Relaxed structures: Sc8ZrN6

In Sc8ZrN6 at 1.5 GPa, every N atom was replaced by C or P. Each began in the structure of Sc8ZrN6, and the atoms and the lattice relaxed at 1.5 GPa within its symmetry.

Sc8ZrC6 (R-3), at 1.5 GPa, relaxed in r2SCAN:
{"group": "R-3", "cell": {"a": 5.778, "c": 25.022}, "sites": [["C", "18f", 0.0001, 0.6716, 0.943], ["Sc", "6c", 0, 0, 0.3333], ["Sc", "18f", 0.0003, 0.6649, 0.1005], ["Zr", "3a", 0, 0, 0]]}

Sc8ZrC6 (R-3), at 1.5 GPa, relaxed in PBEsol:
{"group": "R-3", "cell": {"a": 5.721, "c": 24.714}, "sites": [["C", "18f", 0.0001, 0.3287, 0.9428], ["Sc", "6c", 0, 0, 0.3333], ["Sc", "18f", 0.0004, 0.3355, 0.1012], ["Zr", "3a", 0, 0, 0]]}

Sc8ZrC6 (R-3), at 1.5 GPa, relaxed in HSE06:
{"group": "R-3", "cell": {"a": 5.769, "c": 25.054}, "sites": [["C", "18f", 0.0001, 0.6719, 0.9432], ["Sc", "6c", 0, 0, 0.3333], ["Sc", "18f", 0.0003, 0.6651, 0.0999], ["Zr", "3a", 0, 0, 0]]}

Sc8ZrP6 (R-3), at 1.5 GPa, relaxed in r2SCAN:
{"group": "R-3", "cell": {"a": 6.441, "c": 25.36}, "sites": [["P", "18f", 0.0002, 0.6663, 0.0605], ["Sc", "6c", 0, 0, 0.3333], ["Sc", "18f", 0.0004, 0.6662, 0.8856], ["Zr", "3a", 0, 0, 0]]}

Sc8ZrP6 (R-3), at 1.5 GPa, relaxed in PBEsol:
{"group": "R-3", "cell": {"a": 6.39, "c": 24.715}, "sites": [["P", "18f", 0.0001, 0.3344, 0.0611], ["Sc", "6c", 0, 0, 0.3333], ["Sc", "18f", 0.0001, 0.3331, 0.2178], ["Zr", "3a", 0, 0, 0]]}

Sc8ZrP6 (R-3), at 1.5 GPa, relaxed in HSE06:
{"group": "R-3", "cell": {"a": 6.41, "c": 25.438}, "sites": [["P", "18f", 0.0001, 0.3341, 0.0601], ["Sc", "6c", 0, 0, "1/3"], ["Sc", "18f", 0.0002, 0.333, 0.2194], ["Zr", "3a", 0, 0, 0]]}
